Relaxed structures: In4Ga3AlAs8

A uniaxial stress strained In4Ga3AlAs8 along [110]. Positive strain is tensile. The atoms and the rest of the lattice relaxed, so that the only stress is the imposed one.

In4Ga3AlAs8 (P-4m2), relaxed in HSE06 (VASP):
{"group": "P-4m2", "cell": {"a": 4.162, "c": 23.66}, "sites": [["Al", "1d", 0, 0, 0.5], ["As", "2g", 0, 0.5, 0.0578], ["As", "2g", 0, 0.5, 0.3081], ["As", "2g", 0, 0.5, 0.5571], ["As", "2g", 0, 0.5, 0.8075], ["Ga", "1a", 0, 0, 0], ["Ga", "2e", 0, 0, 0.2503], ["In", "2f", 0.5, 0.5, 0.1251], ["In", "2f", 0.5, 0.5, 0.3754]]}

In4Ga3AlAs8 (P-4m2), relaxed in PBEsol (GPAW):
{"group": "P-4m2", "cell": {"a": 4.157, "c": 23.535}, "sites": [["Al", "1d", 0, 0, 0.5], ["As", "2g", 0, 0.5, 0.0581], ["As", "2g", 0, 0.5, 0.3084], ["As", "2g", 0, 0.5, 0.5572], ["As", "2g", 0, 0.5, 0.8077], ["Ga", "1a", 0, 0, 0], ["Ga", "2e", 0, 0, 0.2503], ["In", "2f", 0.5, 0.5, 0.1252], ["In", "2f", 0.5, 0.5, 0.3754]]}

In4Ga3AlAs8 (P-4m2), -3% uniaxial strain along [110], relaxed in HSE06 (VASP):
{"group": "C222", "cell": {"a": 5.7, "b": 5.942, "c": 23.886}, "sites": [["Al", "2d", 0, 0, 0.5], ["As", "4k", 0.25, 0.25, 0.0578], ["As", "4k", 0.25, 0.25, 0.308], ["As", "4k", 0.25, 0.25, 0.5572], ["As", "4k", 0.25, 0.25, 0.8075], ["Ga", "2a", 0, 0, 0], ["Ga", "4i", 0, 0, 0.2503], ["In", "4j", 0, 0.5, 0.1251], ["In", "4j", 0, 0.5, 0.3753]]}

In4Ga3AlAs8 (P-4m2), -3% uniaxial strain along [110], relaxed in PBEsol (GPAW):
{"group": "C222", "cell": {"a": 5.703, "b": 5.947, "c": 23.813}, "sites": [["Al", "2d", 0, 0, 0.5], ["As", "4k", 0.25, 0.25, 0.0581], ["As", "4k", 0.25, 0.25, 0.3083], ["As", "4k", 0.25, 0.25, 0.5573], ["As", "4k", 0.25, 0.25, 0.8077], ["Ga", "2a", 0, 0, 0], ["Ga", "4i", 0, 0, 0.2503], ["In", "4j", 0, 0.5, 0.1252], ["In", "4j", 0, 0.5, 0.3754]]}

In4Ga3AlAs8 (P-4m2), -3% uniaxial strain along [110], relaxed in r2SCAN (VASP):
{"group": "C222", "cell": {"a": 5.703, "b": 5.939, "c": 23.87}, "sites": [["Al", "2d", 0, 0, 0.5], ["As", "4k", 0.25, 0.25, 0.0576], ["As", "4k", 0.25, 0.25, 0.3077], ["As", "4k", 0.25, 0.25, 0.557], ["As", "4k", 0.25, 0.25, 0.8074], ["Ga", "2a", 0, 0, 0], ["Ga", "4i", 0, 0, 0.2502], ["In", "4j", 0, 0.5, 0.1251], ["In", "4j", 0, 0.5, 0.3752]]}

In4Ga3AlAs8 (P-4m2), -1.5% uniaxial strain along [110], relaxed in HSE06 (VASP):
{"group": "C222", "cell": {"a": 5.788, "b": 5.912, "c": 23.763}, "sites": [["Al", "2d", 0, 0, 0.5], ["As", "4k", 0.25, 0.25, 0.0578], ["As", "4k", 0.25, 0.25, 0.3081], ["As", "4k", 0.25, 0.25, 0.5572], ["As", "4k", 0.25, 0.25, 0.8075], ["Ga", "2a", 0, 0, 0], ["Ga", "4i", 0, 0, 0.2503], ["In", "4j", 0, 0.5, 0.1251], ["In", "4j", 0, 0.5, 0.3754]]}

In4Ga3AlAs8 (P-4m2), -1.5% uniaxial strain along [110], relaxed in PBEsol (GPAW):
{"group": "C222", "cell": {"a": 5.791, "b": 5.912, "c": 23.668}, "sites": [["Al", "2d", 0, 0, 0.5], ["As", "4k", 0.25, 0.25, 0.0581], ["As", "4k", 0.25, 0.25, 0.3083], ["As", "4k", 0.25, 0.25, 0.5573], ["As", "4k", 0.25, 0.25, 0.8077], ["Ga", "2a", 0, 0, 0], ["Ga", "4i", 0, 0, 0.2503], ["In", "4j", 0, 0.5, 0.1252], ["In", "4j", 0, 0.5, 0.3754]]}

In4Ga3AlAs8 (P-4m2), -1.5% uniaxial strain along [110], relaxed in r2SCAN (VASP):
{"group": "C222", "cell": {"a": 5.791, "b": 5.908, "c": 23.745}, "sites": [["Al", "2d", 0, 0, 0.5], ["As", "4k", 0.25, 0.25, 0.0576], ["As", "4k", 0.25, 0.25, 0.3078], ["As", "4k", 0.25, 0.25, 0.557], ["As", "4k", 0.25, 0.25, 0.8073], ["Ga", "2a", 0, 0, 0], ["Ga", "4i", 0, 0, 0.2502], ["In", "4j", 0, 0.5, 0.1251], ["In", "4j", 0, 0.5, 0.3753]]}

In4Ga3AlAs8 (P-4m2), +1.5% uniaxial strain along [110], relaxed in HSE06 (VASP):
{"group": "C222", "cell": {"a": 5.854, "b": 5.965, "c": 23.531}, "sites": [["Al", "2d", 0, 0, 0.5], ["As", "4k", 0.25, 0.25, 0.1925], ["As", "4k", 0.25, 0.25, 0.4429], ["As", "4k", 0.25, 0.25, 0.6919], ["As", "4k", 0.25, 0.25, 0.9422], ["Ga", "2a", 0, 0, 0], ["Ga", "4i", 0, 0, 0.2503], ["In", "4j", 0, 0.5, 0.1251], ["In", "4j", 0, 0.5, 0.3754]]}

In4Ga3AlAs8 (P-4m2), +1.5% uniaxial strain along [110], relaxed in PBEsol (GPAW):
{"group": "C222", "cell": {"a": 5.847, "b": 5.967, "c": 23.449}, "sites": [["Al", "2d", 0, 0, 0.5], ["As", "4k", 0.25, 0.25, 0.1923], ["As", "4k", 0.25, 0.25, 0.4428], ["As", "4k", 0.25, 0.25, 0.6916], ["As", "4k", 0.25, 0.25, 0.9419], ["Ga", "2a", 0, 0, 0], ["Ga", "4i", 0, 0, 0.2504], ["In", "4j", 0, 0.5, 0.1252], ["In", "4j", 0, 0.5, 0.3755]]}

In4Ga3AlAs8 (P-4m2), +1.5% uniaxial strain along [110], relaxed in r2SCAN (VASP):
{"group": "C222", "cell": {"a": 5.851, "b": 5.967, "c": 23.509}, "sites": [["Al", "2d", 0, 0, 0.5], ["As", "4k", 0.25, 0.25, 0.1927], ["As", "4k", 0.25, 0.25, 0.4431], ["As", "4k", 0.25, 0.25, 0.6921], ["As", "4k", 0.25, 0.25, 0.9424], ["Ga", "2a", 0, 0, 0], ["Ga", "4i", 0, 0, 0.2503], ["In", "4j", 0, 0.5, 0.1252], ["In", "4j", 0, 0.5, 0.3754]]}

In4Ga3AlAs8 (P-4m2), +3% uniaxial strain along [110], relaxed in HSE06 (VASP):
{"group": "C222", "cell": {"a": 5.828, "b": 6.053, "c": 23.427}, "sites": [["Al", "2d", 0, 0, 0.5], ["As", "4k", 0.25, 0.25, 0.1924], ["As", "4k", 0.25, 0.25, 0.4429], ["As", "4k", 0.25, 0.25, 0.6919], ["As", "4k", 0.25, 0.25, 0.9422], ["Ga", "2a", 0, 0, 0], ["Ga", "4i", 0, 0, 0.2503], ["In", "4j", 0, 0.5, 0.1251], ["In", "4j", 0, 0.5, 0.3754]]}

In4Ga3AlAs8 (P-4m2), +3% uniaxial strain along [110], relaxed in PBEsol (GPAW):
{"group": "C222", "cell": {"a": 5.82, "b": 6.055, "c": 23.339}, "sites": [["Al", "2d", 0, 0, 0.5], ["As", "4k", 0.25, 0.25, 0.1923], ["As", "4k", 0.25, 0.25, 0.4429], ["As", "4k", 0.25, 0.25, 0.6916], ["As", "4k", 0.25, 0.25, 0.9419], ["Ga", "2a", 0, 0, 0], ["Ga", "4i", 0, 0, 0.2504], ["In", "4j", 0, 0.5, 0.1252], ["In", "4j", 0, 0.5, 0.3755]]}

In4Ga3AlAs8 (P-4m2), +3% uniaxial strain along [110], relaxed in r2SCAN (VASP):
{"group": "C222", "cell": {"a": 5.824, "b": 6.056, "c": 23.403}, "sites": [["Al", "2d", 0, 0, 0.5], ["As", "4k", 0.25, 0.25, 0.1927], ["As", "4k", 0.25, 0.25, 0.4432], ["As", "4k", 0.25, 0.25, 0.6921], ["As", "4k", 0.25, 0.25, 0.9424], ["Ga", "2a", 0, 0, 0], ["Ga", "4i", 0, 0, 0.2503], ["In", "4j", 0, 0.5, 0.1251], ["In", "4j", 0, 0.5, 0.3754]]}

In4Ga3AlAs8 (P-4m2), +3% uniaxial strain along [110], other dimensions held, relaxed in HSE06 (VASP):
{"group": "C222", "cell": {"a": 5.876, "b": 6.053, "c": 23.626}, "sites": [["Al", "2d", 0, 0, 0.5], ["As", "4k", 0.25, 0.25, 0.1925], ["As", "4k", 0.25, 0.25, 0.4429], ["As", "4k", 0.25, 0.25, 0.6917], ["As", "4k", 0.25, 0.25, 0.9421], ["Ga", "2a", 0, 0, 0], ["Ga", "4i", 0, 0, 0.2504], ["In", "4j", 0, 0.5, 0.1252], ["In", "4j", 0, 0.5, 0.3755]]}

In4Ga3AlAs8 (P-4m2), +3% uniaxial strain along [110], other dimensions held, relaxed in PBEsol (GPAW):
{"group": "C222", "cell": {"a": 5.879, "b": 6.055, "c": 23.535}, "sites": [["Al", "2d", 0, 0, 0.5], ["As", "4k", 0.25, 0.25, 0.1923], ["As", "4k", 0.25, 0.25, 0.4428], ["As", "4k", 0.25, 0.25, 0.6916], ["As", "4k", 0.25, 0.25, 0.9419], ["Ga", "2a", 0, 0, 0], ["Ga", "4i", 0, 0, 0.2504], ["In", "4j", 0, 0.5, 0.1252], ["In", "4j", 0, 0.5, 0.3755]]}

In4Ga3AlAs8 (P-4m2), +3% uniaxial strain along [110], other dimensions held, relaxed in r2SCAN (VASP):
{"group": "C222", "cell": {"a": 5.879, "b": 6.056, "c": 23.624}, "sites": [["Al", "2d", 0, 0, 0.5], ["As", "4k", 0.25, 0.25, 0.1926], ["As", "4k", 0.25, 0.25, 0.4431], ["As", "4k", 0.25, 0.25, 0.692], ["As", "4k", 0.25, 0.25, 0.9423], ["Ga", "2a", 0, 0, 0], ["Ga", "4i", 0, 0, 0.2503], ["In", "4j", 0, 0.5, 0.1252], ["In", "4j", 0, 0.5, 0.3754]]}
